Computed properties of BaMgSe2 (R3m)

This crystal was built from CaMgSe2 (R3m) by replacing Ca by Ba.

Method
The geometry is from r2SCAN (VASP, 520 eV cutoff) under symmetry constraints. Single-point runs followed with the hybrid HSE06 (VASP) and PBEsol+D3+SOC (GPAW). Values from PBEsol (Quantum ESPRESSO) follow a separate relaxation.

Computing times, on virtual CPUs of a shared Intel Xeon server
Method | k-points | One run
r2SCAN (VASP) | 9×9×9 | not given
PBEsol (Quantum ESPRESSO) | 9×9×9 | not given
PBEsol+D3+SOC (GPAW) | 9×9×9 | 5.2 min on 2 CPUs
MS2 (VASP) | 9×9×9 | not given
TASK (GPAW) | 9×9×9 | 6.3 min on 2 CPUs
HSE06 (VASP) | 5×5×5 | not given
HSE12s (VASP) | 5×5×5 | not given
HSE06+BSE (VASP) | 8×8×8 | not given
One run is the wall time to compute the 4-atom cell from scratch, at fixed geometry with those k-points, plus any analysis of its bands, orbitals and charges, which differs between methods. The time of a method with +BSE in its name includes its semilocal bands and screening, but not the run whose gap it borrows.

Properties
Band gap (eV): r2SCAN gives 2.29, HSE06 gives 2.74, PBEsol gives 1.79, PBEsol+D3+SOC gives 1.68
Formation energy (eV/atom): r2SCAN gives −1.774, PBEsol gives −1.535
Volume per atom (Å³): r2SCAN gives 27.50, PBEsol gives 26.77
Harmonic-mean electron mass (m_e): r2SCAN gives 0.719
Harmonic-mean hole mass (m_e): r2SCAN gives 0.39, PBEsol gives 0.32
Highest TO phonon at Γ (cm⁻¹): PBEsol gives 257

In r2SCAN the valence edge is mainly Se p; the conduction edge is mainly Ba d and Se p. All-electron PBEsol in the program FLEUR disagrees on the harmonic-mean electron mass, giving 0.205 m_e. Local-orbital LDA in the program SIESTA disagrees on the harmonic-mean electron mass, giving 0.210 m_e. Excitons were added by the Bethe-Salpeter equation (HSE06+BSE, in VASP), on r2SCAN bands moved rigidly to the gap of HSE06. The equation's k-mesh and limited bands can put its refractive index 5% off, or 10% near the absorption edge. HSE06's gap is often 1 to 3 eV too narrow in a wide-gap crystal, and about 1 eV in a thin film, which puts the excitons too low by as much, and an index up to 15% too high. In HSE06+BSE, the mean refractive index at 589 nm is 2.77.

Stability
At 0 K, r2SCAN finds no imaginary vibration at the zone centre.

Structure
The crystal is trigonal (R3m). Its primitive cell in extended XYZ format, in Å:
4
Lattice="-4.1808 0 0 2.0904 -3.6207 0 2.0904 1.2069 7.2681" pbc="T T T"
Mg 0 -2.414 3.579
Ba 0 0 0.011
Se -2.09 -1.207 2.138
Se 0 0 5.096